Relaxed structures: Ge5SiN8

Biaxial strain was applied to Ge5SiN8 in the (100) plane. Positive strain is tensile. The atoms and the rest of the lattice relaxed, so that the only stress is the imposed one.

Ge5SiN8 (I-4), -1.5% biaxial strain in the (100) plane, relaxed in PBEsol (Quantum ESPRESSO):
{"group": "C2", "cell": {"a": 9.589, "b": 6.615, "c": 6.673, "beta": 134.03}, "sites": [["Ge", "2b", 0, 0.2532, 0.5], ["Ge", "4c", 0.1297, 0.8723, 0.3799], ["Ge", "4c", 0.2493, 0.1277, 0.1168], ["N", "4c", 0.0251, 0.0961, 0.7486], ["N", "4c", 0.0251, 0.6454, 0.8091], ["N", "4c", 0.2129, 0.3555, 0.2372], ["N", "4c", 0.2223, 0.4022, 0.6986], ["Si", "2a", 0, 0.4983, 0]]}

Ge5SiN8 (I-4), -3% biaxial strain in the (100) plane, relaxed in PBEsol (Quantum ESPRESSO):
{"group": "C2", "cell": {"a": 9.603, "b": 6.514, "c": 6.571, "beta": 133.06}, "sites": [["Ge", "2b", 0, 0.2572, 0.5], ["Ge", "4c", 0.1297, 0.8723, 0.3804], ["Ge", "4c", 0.2489, 0.1279, 0.1128], ["N", "4c", 0.0244, 0.6435, 0.805], ["N", "4c", 0.0246, 0.0974, 0.7503], ["N", "4c", 0.213, 0.3581, 0.2358], ["N", "4c", 0.2233, 0.3992, 0.7017], ["Si", "2a", 0, 0.496, 0]]}

Ge5SiN8 (I-4), -4.5% biaxial strain in the (100) plane, relaxed in PBEsol (Quantum ESPRESSO):
{"group": "C2", "cell": {"a": 9.621, "b": 6.414, "c": 6.469, "beta": 132.07}, "sites": [["Ge", "2b", 0, 0.2623, 0.5], ["Ge", "4c", 0.1298, 0.8723, 0.381], ["Ge", "4c", 0.2486, 0.1281, 0.1078], ["N", "4c", 0.023, 0.6409, 0.7996], ["N", "4c", 0.0235, 0.0996, 0.7519], ["N", "4c", 0.2136, 0.361, 0.2342], ["N", "4c", 0.225, 0.3955, 0.7064], ["Si", "2a", 0, 0.493, 0]]}

Ge5SiN8 (I-4), -4.5% biaxial strain in the (100) plane, other dimensions held, relaxed in PBEsol (Quantum ESPRESSO):
{"group": "C2", "cell": {"a": 9.367, "b": 6.414, "c": 6.469, "beta": 133.68}, "sites": [["Ge", "2b", 0, 0.2559, 0.5], ["Ge", "4c", 0.1308, 0.8721, 0.3811], ["Ge", "4c", 0.2494, 0.1282, 0.1133], ["N", "4c", 0.0155, 0.1057, 0.7491], ["N", "4c", 0.0161, 0.636, 0.7897], ["N", "4c", 0.2211, 0.3651, 0.236], ["N", "4c", 0.2316, 0.3916, 0.719], ["Si", "2a", 0, 0.4967, 0]]}
